Relaxed structures: Mg15Co

In Mg15Co, one Mg atom in 45 (site 5 of 5) was replaced by Li or Zn. All runs used one cell of 48 atoms, in which the atoms and the lattice relaxed.

Mg15Co (P-6m2), spin-polarized, relaxed in r2SCAN:
{"group": "P-6m2", "cell": {"a": 6.268, "c": 10.06}, "sites": [["Co", "1b", 0, 0, 0.5], ["Mg", "1a", 0, 0, 0], ["Mg", "2i", "2/3", "1/3", 0.2458], ["Mg", "3j", 0.0036, 0.5018, 0], ["Mg", "3k", 0.5024, 0.0048, 0.5], ["Mg", "6n", 0.1619, 0.3237, 0.2625]]}

Mg15Co (P-6m2), spin-polarized, relaxed in PBEsol:
{"group": "P-6m2", "cell": {"a": 6.234, "c": 9.997}, "sites": [["Co", "1b", 0, 0, 0.5], ["Mg", "1a", 0, 0, 0], ["Mg", "2i", "2/3", "1/3", 0.2446], ["Mg", "3j", 0.0049, 0.5024, 0], ["Mg", "3k", 0.503, 0.006, 0.5], ["Mg", "6n", 0.1604, 0.3208, 0.2658]]}

Li substituting for Mg (site 5 of 5) in Mg15Co (P-6m2), 1 in 45, spin-polarized, relaxed in r2SCAN (doubtful: the cells may be in different spin or electronic states, so their differences needn't come from the stated change):
48
Lattice="-0.0181 0.0105 -10.0866 9.3855 -5.4187 0.0229 -9.4061 -5.4543 -0.0114" pbc="T T T"
Mg -4.717 -8.154 -10.08
Mg -1.621 -8.156 -10.075
Mg -3.163 -5.43 -10.063
Mg -0.031 -5.402 -10.075
Mg -1.581 -2.723 -10.08
Mg -6.297 -7.241 -7.616
Mg -0.057 -7.224 -7.58
Mg 6.224 -7.23 -7.594
Li -4.737 -4.521 -7.588
Mg 4.623 -4.535 -7.464
Mg -0.025 -1.748 -7.476
Mg -3.22 -7.152 -7.413
Mg 3.11 -7.189 -7.419
Mg -7.888 -4.565 -7.442
Mg -1.7 -4.52 -7.413
Mg 1.57 -4.521 -7.432
Mg 7.822 -4.529 -7.421
Mg -6.082 -5.486 -5.096
Mg -4.575 -2.875 -5.096
Mg -1.593 -8.142 -5.034
Mg 1.546 -8.149 -5.04
Co -3.023 -5.511 -4.995
Mg 6.139 -5.479 -5.025
Mg -0.03 -5.435 -5.034
Co 3.124 -5.399 -5.026
Mg 4.62 -2.794 -5.019
Mg -1.534 -2.616 -5.03
Mg 1.551 -2.588 -5.036
Co -0.026 -0.018 -5.038
Mg 3.137 -7.191 -2.669
Mg -7.873 -4.587 -2.692
Mg -3.165 -7.211 -2.621
Mg -4.684 -4.552 -2.572
Mg 7.85 -4.55 -2.636
Mg -1.622 -4.538 -2.621
Mg 1.602 -4.535 -2.648
Mg 4.649 -4.54 -2.575
Mg -0.007 -1.768 -2.587
Mg -6.28 -7.253 -2.49
Mg -0.021 -7.244 -2.492
Mg -3.143 -1.819 -2.49
Mg -0.022 -10.86 0.009
Mg 1.568 -8.162 0.003
Mg 4.66 -8.144 0.018
Mg -6.287 -5.43 -0.005
Mg 3.109 -5.436 0.009
Mg 6.26 -5.406 0.015
Mg 1.548 -2.73 0.003

Li substituting for Mg (site 5 of 5) in Mg15Co (P-6m2), 1 in 45, spin-polarized, relaxed in PBEsol:
48
Lattice="-0.0249 0.0143 -9.9782 9.3197 -5.3807 0.0311 -9.3499 -5.4331 -0.0156" pbc="T T T"
Mg -4.69 -8.111 -9.973
Mg -1.632 -8.11 -9.957
Mg -0.046 -5.363 -9.957
Mg -1.574 -2.714 -9.973
Mg -3.156 -5.399 -9.939
Mg -6.274 -7.206 -7.557
Mg -0.069 -7.181 -7.511
Mg 6.17 -7.175 -7.526
Li -4.723 -4.494 -7.496
Mg 4.573 -4.497 -7.351
Mg -0.042 -1.729 -7.366
Mg 3.089 -7.106 -7.267
Mg -7.875 -4.572 -7.298
Mg 1.565 -4.503 -7.302
Mg 7.778 -4.502 -7.286
Mg -3.23 -7.056 -7.248
Mg -1.758 -4.506 -7.248
Mg -5.997 -5.476 -5.067
Mg -4.51 -2.899 -5.067
Mg -1.576 -8.091 -4.974
Mg 1.511 -8.093 -4.986
Mg 6.104 -5.455 -4.969
Mg -0.034 -5.421 -4.974
Co 3.087 -5.295 -4.977
Mg 4.582 -2.784 -4.951
Mg -1.521 -2.594 -4.967
Mg 1.553 -2.576 -4.984
Co -0.094 -0.044 -4.993
Co -3.065 -5.451 -4.874
Mg 3.125 -7.121 -2.717
Mg -7.843 -4.597 -2.748
Mg 1.605 -4.518 -2.666
Mg 7.811 -4.529 -2.65
Mg -3.142 -7.149 -2.636
Mg -4.629 -4.549 -2.604
Mg -1.633 -4.536 -2.636
Mg 4.599 -4.519 -2.576
Mg -0.01 -1.741 -2.591
Mg -6.244 -7.219 -2.455
Mg -3.123 -1.814 -2.455
Mg -0.014 -7.213 -2.437
Mg -0.026 -10.797 0.011
Mg 1.561 -8.122 0.014
Mg 4.615 -8.101 0.014
Mg -6.25 -5.397 -0.018
Mg 3.084 -5.41 0.011
Mg 6.22 -5.363 0.018
Mg 1.531 -2.722 0.002

Zn substituting for Mg (site 5 of 5) in Mg15Co (P-6m2), 1 in 45, spin-polarized, relaxed in r2SCAN (doubtful: the cells may be in different spin or electronic states, so their differences needn't come from the stated change):
48
Lattice="-0.0306 0.0176 -10.0687 9.3657 -5.4073 0.0384 -9.3816 -5.435 -0.0192" pbc="T T T"
Mg -1.572 -2.696 -10.061
Mg -1.642 -8.117 -10.043
Mg -6.282 -5.381 -10.048
Mg -3.193 -5.391 -9.998
Mg -0.057 -5.371 -10.043
Mg 6.222 -5.392 -10.031
Mg -4.746 -2.721 -10.048
Mg 1.531 -2.702 -10.05
Mg 4.665 -2.708 -10.042
Mg -6.266 -7.193 -7.608
Mg -0.07 -7.194 -7.563
Zn -4.742 -4.497 -7.591
Mg -3.169 -1.829 -7.608
Mg -0.024 -1.728 -7.465
Mg 3.103 -7.209 -7.41
Mg -3.253 -7.091 -7.384
Mg -7.836 -4.527 -7.449
Mg -1.751 -4.489 -7.384
Mg 1.559 -4.507 -7.414
Mg 4.601 -4.531 -7.446
Mg 7.799 -4.513 -7.395
Mg -6.034 -5.459 -5.132
Co -9.391 -5.425 -5.063
Mg -4.554 -2.897 -5.132
Mg -1.61 -8.108 -5.027
Mg 1.518 -8.111 -5.027
Co -3.045 -5.476 -4.988
Mg 6.103 -5.48 -5.01
Mg -0.049 -5.403 -5.027
Co 3.103 -5.414 -5.025
Mg 4.59 -2.813 -4.993
Mg -1.518 -2.577 -5.012
Mg 1.549 -2.554 -5.03
Mg 3.139 -7.18 -2.671
Mg -7.843 -4.572 -2.709
Mg -3.162 -7.186 -2.604
Mg -4.67 -4.538 -2.575
Mg -1.622 -4.52 -2.604
Mg 1.605 -4.524 -2.648
Mg 7.837 -4.544 -2.629
Mg 0 -1.766 -2.564
Mg -6.26 -7.222 -2.48
Mg -0.023 -7.221 -2.486
Mg 4.646 -4.533 -2.545
Mg -3.141 -1.82 -2.48
Mg -0.002 -10.816 0.02
Mg 1.55 -8.129 -0.007
Mg 3.101 -5.442 0.02

Zn substituting for Mg (site 5 of 5) in Mg15Co (P-6m2), 1 in 45, spin-polarized, relaxed in PBEsol:
48
Lattice="-0.0192 0.0111 -9.9538 9.3204 -5.3811 0.0241 -9.3255 -5.3901 -0.012" pbc="T T T"
Mg -1.62 -8.072 -9.937
Mg -3.156 -5.36 -9.884
Mg 6.21 -5.361 -9.926
Mg -6.223 -5.336 -9.912
Mg -0.04 -5.335 -9.937
Mg -4.711 -2.717 -9.912
Mg 1.532 -2.7 -9.938
Mg -0.041 -7.159 -7.509
Mg -6.211 -7.147 -7.527
Mg -3.136 -1.822 -7.527
Zn -4.628 -4.511 -7.369
Mg -0.008 -1.721 -7.357
Mg 3.112 -7.145 -7.277
Mg -3.212 -7.027 -7.251
Mg -7.797 -4.515 -7.301
Mg -1.741 -4.479 -7.251
Mg 1.604 -4.508 -7.274
Mg 4.591 -4.517 -7.345
Mg 7.811 -4.519 -7.262
Mg -6.02 -5.422 -5.052
Mg -4.535 -2.85 -5.052
Mg -1.58 -8.039 -4.979
Mg 1.498 -8.048 -4.975
Co -3.148 -5.365 -4.959
Mg -0.049 -5.386 -4.979
Co 3.125 -5.372 -4.987
Mg 6.085 -5.449 -4.965
Mg -1.516 -2.551 -4.961
Mg 1.546 -2.548 -4.977
Co 0 -0.023 -4.999
Mg 4.556 -2.796 -4.949
Mg -3.136 -7.101 -2.651
Mg 3.133 -7.114 -2.699
Mg -7.813 -4.549 -2.723
Mg -1.639 -4.508 -2.651
Mg 1.623 -4.513 -2.681
Mg 7.824 -4.533 -2.669
Mg -4.625 -4.512 -2.587
Mg 4.612 -4.518 -2.568
Mg 0.003 -1.738 -2.58
Mg -6.218 -7.17 -2.431
Mg -0.008 -7.178 -2.435
Mg -3.12 -1.805 -2.431
Mg 0.013 -10.746 0.009
Mg 1.564 -8.086 -0.009
Mg 3.092 -5.412 0.009
Mg -1.525 -2.703 0
Mg 4.683 -2.712 0.012
